Relaxed structures: Pb2TiSnO6

A uniaxial stress strained Pb2TiSnO6 along [110]. Positive strain is tensile. The atoms and the rest of the lattice relaxed, so that the only stress is the imposed one.

Pb2TiSnO6 (P4mm), relaxed in rVV10:
{"group": "P4mm", "cell": {"a": 3.906, "c": 9.489}, "sites": [["O", "1b", 0.5, 0.5, 0.0091], ["O", "1b", 0.5, 0.5, 0.4839], ["O", "2c", 0, 0.5, 0.253], ["O", "2c", 0, 0.5, 0.7266], ["Pb", "1a", 0, 0, 0.0836], ["Pb", "1a", 0, 0, 0.5549], ["Sn", "1b", 0.5, 0.5, 0.8012], ["Ti", "1b", 0.5, 0.5, 0.2983]]}

Pb2TiSnO6 (P4mm), -2% uniaxial strain along [110], relaxed in rVV10:
{"group": "Cmm2", "cell": {"a": 5.414, "b": 5.514, "c": 9.738}, "sites": [["O", "2b", 0, 0.5, 0.5184], ["O", "2b", 0, 0.5, 0.9944], ["O", "4c", 0.25, 0.25, 0.2736], ["O", "4c", 0.25, 0.25, 0.7482], ["Pb", "2a", 0, 0, 0.4422], ["Pb", "2a", 0, 0, 0.9151], ["Sn", "2b", 0, 0.5, 0.1968], ["Ti", "2b", 0, 0.5, 0.6993]]}

Pb2TiSnO6 (P4mm), -1% uniaxial strain along [110], relaxed in rVV10:
{"group": "Cmm2", "cell": {"a": 5.469, "b": 5.518, "c": 9.62}, "sites": [["O", "2b", 0, 0.5, 0.5174], ["O", "2b", 0, 0.5, 0.9927], ["O", "4c", 0.25, 0.25, 0.2735], ["O", "4c", 0.25, 0.25, 0.7477], ["Pb", "2a", 0, 0, 0.4435], ["Pb", "2a", 0, 0, 0.9157], ["Sn", "2b", 0, 0.5, 0.1977], ["Ti", "2b", 0, 0.5, 0.7004]]}

Pb2TiSnO6 (P4mm), +1% uniaxial strain along [110], relaxed in rVV10:
{"group": "Cmm2", "cell": {"a": 5.539, "b": 5.579, "c": 9.316}, "sites": [["O", "2b", 0, 0.5, 0.0117], ["O", "2b", 0, 0.5, 0.4858], ["O", "4c", 0.25, 0.25, 0.2538], ["O", "4c", 0.25, 0.25, 0.727], ["Pb", "2a", 0, 0, 0.0822], ["Pb", "2a", 0, 0, 0.5528], ["Sn", "2b", 0, 0.5, 0.7996], ["Ti", "2b", 0, 0.5, 0.2966]]}

Pb2TiSnO6 (P4mm), +2% uniaxial strain along [110], relaxed in rVV10 (doubtful):
{"group": "Cmm2", "cell": {"a": 5.56, "b": 5.635, "c": 9.128}, "sites": [["O", "2b", 0, 0.5, 0.0142], ["O", "2b", 0, 0.5, 0.4883], ["O", "4c", 0.25, 0.25, 0.2549], ["O", "4c", 0.25, 0.25, 0.7273], ["Pb", "2a", 0, 0, 0.0807], ["Pb", "2a", 0, 0, 0.5503], ["Sn", "2b", 0, 0.5, 0.7973], ["Ti", "2b", 0, 0.5, 0.2948]]}

Pb2TiSnO6 (P4mm), +2% uniaxial strain along [110], other dimensions held, relaxed in rVV10:
{"group": "Cmm2", "cell": {"a": 5.524, "b": 5.635, "c": 9.49}, "sites": [["O", "2b", 0, 0.5, 0.0082], ["O", "2b", 0, 0.5, 0.483], ["O", "4c", 0.25, 0.25, 0.2534], ["O", "4c", 0.25, 0.25, 0.7263], ["Pb", "2a", 0, 0, 0.0856], ["Pb", "2a", 0, 0, 0.5562], ["Sn", "2b", 0, 0.5, 0.8002], ["Ti", "2b", 0, 0.5, 0.2978]]}
